Relaxed structures: Mg6S5Se

Biaxial strain was applied to Mg6S5Se in the (10-10) plane. Positive strain is tensile. The atoms and the rest of the lattice relaxed, so that the only stress is the imposed one.

Mg6S5Se (P3m1), -2% biaxial strain in the (10-10) plane, relaxed in PBEsol (VASP):
{"group": "Cm", "cell": {"a": 7.144, "b": 3.956, "c": 19.255, "beta": 90.01}, "sites": [["Mg", "2a", 0.0109, 0, 0.5034], ["Mg", "2a", 0.1566, 0.5, 0.1583], ["Mg", "2a", 0.1662, 0.5, 0.8309], ["Mg", "2a", 0.3343, 0, 0.3389], ["Mg", "2a", 0.3434, 0, 0.6663], ["Mg", "2a", 0.489, 0.5, 0.9956], ["S", "2a", 0.0158, 0, 0.6292], ["S", "2a", 0.1614, 0.5, 0.9573], ["S", "2a", 0.3385, 0, 0.4652], ["S", "2a", 0.3386, 0, 0.7927], ["S", "2a", 0.4841, 0.5, 0.1214], ["Se", "2a", 0.1613, 0.5, 0.2909]]}

Mg6S5Se (P3m1), -1% biaxial strain in the (10-10) plane, relaxed in PBEsol (VASP):
{"group": "Cm", "cell": {"a": 7.068, "b": 3.996, "c": 19.452, "beta": 90.0}, "sites": [["Mg", "2a", 0.0056, 0, 0.5037], ["Mg", "2a", 0.1613, 0.5, 0.1589], ["Mg", "2a", 0.1665, 0.5, 0.8314], ["Mg", "2a", 0.3337, 0, 0.3392], ["Mg", "2a", 0.3387, 0, 0.6668], ["Mg", "2a", 0.4944, 0.5, 0.996], ["S", "2a", 0.0083, 0, 0.6287], ["S", "2a", 0.1639, 0.5, 0.9569], ["S", "2a", 0.336, 0, 0.4647], ["S", "2a", 0.336, 0, 0.7923], ["S", "2a", 0.4917, 0.5, 0.121], ["Se", "2a", 0.1638, 0.5, 0.2906]]}

Mg6S5Se (P3m1), +1% biaxial strain in the (10-10) plane, relaxed in PBEsol (VASP):
{"group": "Cm", "cell": {"a": 6.917, "b": 4.077, "c": 19.845, "beta": 90.01}, "sites": [["Mg", "2a", 0.0053, 0, 0.0034], ["Mg", "2a", 0.1669, 0.5, 0.1679], ["Mg", "2a", 0.1717, 0.5, 0.8401], ["Mg", "2a", 0.3283, 0, 0.3324], ["Mg", "2a", 0.3329, 0, 0.6603], ["Mg", "2a", 0.4947, 0.5, 0.4958], ["S", "2a", 0.0081, 0, 0.8797], ["S", "2a", 0.1691, 0.5, 0.0439], ["S", "2a", 0.3306, 0, 0.2084], ["S", "2a", 0.331, 0, 0.5362], ["S", "2a", 0.4919, 0.5, 0.3721], ["Se", "2a", 0.1695, 0.5, 0.7099]]}

Mg6S5Se (P3m1), +2% biaxial strain in the (10-10) plane, relaxed in PBEsol (VASP):
{"group": "Cm", "cell": {"a": 6.844, "b": 4.117, "c": 20.041, "beta": 90.03}, "sites": [["Mg", "2a", 0.0093, 0, 0.5045], ["Mg", "2a", 0.1675, 0.5, 0.34], ["Mg", "2a", 0.1757, 0.5, 0.6679], ["Mg", "2a", 0.3246, 0, 0.1603], ["Mg", "2a", 0.3329, 0, 0.8324], ["Mg", "2a", 0.4905, 0.5, 0.9969], ["S", "2a", 0.015, 0, 0.6275], ["S", "2a", 0.1701, 0.5, 0.4634], ["S", "2a", 0.172, 0.5, 0.7913], ["S", "2a", 0.3297, 0, 0.9558], ["S", "2a", 0.4853, 0.5, 0.12], ["Se", "2a", 0.3275, 0, 0.2899]]}

Mg6S5Se (P3m1), +2% biaxial strain in the (10-10) plane, other dimensions held, relaxed in PBEsol (VASP):
{"group": "Cm", "cell": {"a": 6.992, "b": 4.117, "c": 20.041, "beta": 90.0}, "sites": [["Mg", "2a", 0.0052, 0, 0.9966], ["Mg", "2a", 0.1666, 0.5, 0.8321], ["Mg", "2a", 0.1718, 0.5, 0.1599], ["Mg", "2a", 0.3283, 0, 0.6675], ["Mg", "2a", 0.333, 0, 0.3396], ["Mg", "2a", 0.4949, 0.5, 0.5042], ["S", "2a", 0.0079, 0, 0.1203], ["S", "2a", 0.1692, 0.5, 0.9562], ["S", "2a", 0.3306, 0, 0.7916], ["S", "2a", 0.3309, 0, 0.4638], ["S", "2a", 0.4922, 0.5, 0.6278], ["Se", "2a", 0.1694, 0.5, 0.2904]]}
